Relaxed structures: LaYNiCu

In LaYNiCu, every Y atom was replaced by Ca, Sc or Lu. Each began in the structure of LaYNiCu, and the atoms and the lattice relaxed within its symmetry.

LaYNiCu (Amm2), relaxed in LDA (VASP):
{"group": "Amm2", "cell": {"a": 4.263, "b": 3.714, "c": 10.441}, "sites": [["Cu", "2a", 0, 0, 0.7116], ["La", "2a", 0, 0, 0.9994], ["Ni", "2b", 0.5, 0, 0.5727], ["Y", "2b", 0.5, 0, 0.2745]]}

LaCaNiCu (Amm2), relaxed in LDA (VASP):
{"group": "Amm2", "cell": {"a": 4.056, "b": 3.867, "c": 10.851}, "sites": [["Ca", "2b", 0.5, 0, 0.2805], ["Cu", "2a", 0, 0, 0.7051], ["La", "2a", 0, 0, 0.0036], ["Ni", "2b", 0.5, 0, 0.569]]}

LaScNiCu (Amm2), relaxed in PBEsol (our DFT code):
{"group": "Amm2", "cell": {"a": 4.253, "b": 3.575, "c": 10.37}, "sites": [["Cu", "2a", 0, 0, 0.716], ["La", "2a", 0, 0, 0.9943], ["Ni", "2b", 0.5, 0, 0.5799], ["Sc", "2b", 0.5, 0, 0.268]]}

LaScNiCu (Amm2), relaxed in LDA (VASP):
{"group": "Amm2", "cell": {"a": 4.202, "b": 3.533, "c": 10.249}, "sites": [["Cu", "2a", 0, 0, 0.7164], ["La", "2a", 0, 0, 0.9941], ["Ni", "2b", 0.5, 0, 0.5795], ["Sc", "2b", 0.5, 0, 0.2682]]}

LaLuNiCu (Amm2), relaxed in PBEsol (our DFT code):
{"group": "Amm2", "cell": {"a": 4.291, "b": 3.709, "c": 10.384}, "sites": [["Cu", "2a", 0, 0, 0.7136], ["La", "2a", 0, 0, 0.9973], ["Lu", "2b", 0.5, 0, 0.2737], ["Ni", "2b", 0.5, 0, 0.5737]]}

LaLuNiCu (Amm2), relaxed in LDA (VASP):
{"group": "Amm2", "cell": {"a": 4.245, "b": 3.66, "c": 10.263}, "sites": [["Cu", "2a", 0, 0, 0.714], ["La", "2a", 0, 0, 0.9969], ["Lu", "2b", 0.5, 0, 0.2736], ["Ni", "2b", 0.5, 0, 0.5736]]}

LaScNiCu (Amm2), held on the lattice of LaYNiCu, relaxed in r2SCAN (our DFT code):
{"group": "Amm2", "cell": {"a": 4.383, "b": 3.809, "c": 10.702}, "sites": [["Cu", "2a", 0, 0, 0.7126], ["La", "2a", 0, 0, 0.9951], ["Ni", "2b", 0.5, 0, 0.5911], ["Sc", "2b", 0.5, 0, 0.2595]]}

LaScNiCu (Amm2), held on the lattice of LaYNiCu, relaxed in PBEsol (our DFT code):
{"group": "Amm2", "cell": {"a": 4.313, "b": 3.76, "c": 10.564}, "sites": [["Cu", "2a", 0, 0, 0.7136], ["La", "2a", 0, 0, 0.9952], ["Ni", "2b", 0.5, 0, 0.5873], ["Sc", "2b", 0.5, 0, 0.2621]]}

LaScNiCu (Amm2), held on the lattice of LaYNiCu, relaxed in LDA (VASP):
{"group": "Amm2", "cell": {"a": 4.263, "b": 3.714, "c": 10.442}, "sites": [["Cu", "2a", 0, 0, 0.7141], ["La", "2a", 0, 0, 0.995], ["Ni", "2b", 0.5, 0, 0.5871], ["Sc", "2b", 0.5, 0, 0.262]]}
